Crystal record: Ti3Ta2C4 (C2/m)

The starting structure is a calculated one from the Alexandria database (agm005687884).

We optimised the atoms and lattice with plane-wave r2SCAN in our DFT code, keeping the symmetry. For comparison we relaxed it with PBEsol (our DFT code) and the machine-learned potential SevenNet-l3i5.

Computing times, on virtual CPUs of a shared AMD EPYC server
Method | k-points | One run
r2SCAN (our DFT code) | 11×11×11 | 2.3 min on 1 CPU
r2SCAN (GPAW) | 11×11×11 | not given
PBEsol (our DFT code) | 11×11×11 | 1.9 min on 1 CPU
r2SCAN+SOC (our DFT code) | 11×11×11 | 1.7 min on 4 CPUs
SCAN+rVV10 (VASP) | 11×11×11 | not given
HSE06 (our DFT code) | 10×10×10 | 49 s on 12 CPUs
SevenNet-l3i5 | n/a | under 1 s on 1 CPU
One run is the wall time to compute the 9-atom cell from scratch, at fixed geometry with those k-points, plus any analysis of its bands, orbitals and charges, which differs between methods.

The formation energy's elemental references include diamond-cubic C. The density of states is a broadened average over interpolated bands, and can be 20% or more from the value at the Fermi level itself.

Formation energy (eV/atom): r2SCAN gives −0.940, PBEsol gives −0.858, SevenNet-l3i5 gives −0.830
Volume per atom (Å³): r2SCAN gives 11.56, PBEsol gives 11.32, SevenNet-l3i5 gives 11.64
Bulk modulus (GPa): PBEsol gives 239, SevenNet-l3i5 gives 215
Density of states at E_F (states/eV per atom): r2SCAN gives 0.30, PBEsol gives 0.32
Shear modulus (GPa): PBEsol gives 155, SevenNet-l3i5 gives 123
Debye temperature from elasticity (K): PBEsol gives 609, SevenNet-l3i5 gives 546
Highest phonon at Γ (cm⁻¹): PBEsol gives 722, SevenNet-l3i5 gives 688

It has no band gap in r2SCAN, and the states at the Fermi level are mainly Ti d and Ta d. It has none in HSE06 either.

At 0 K, PBEsol finds no imaginary vibration at the zone centre.

Monoclinic, C2/m (No. 12), with a = 10.204 Å, b = 3.108 Å, c = 7.526 Å, β = 119.4°
C 4i (0.1995, 0, 0.299), 4i (0.3984, 0, 0.101)
Ti 2a (0, 0, 0), 4i (0.7938, 0, 0.188)
Ta 4i (0.6029, 0, 0.389)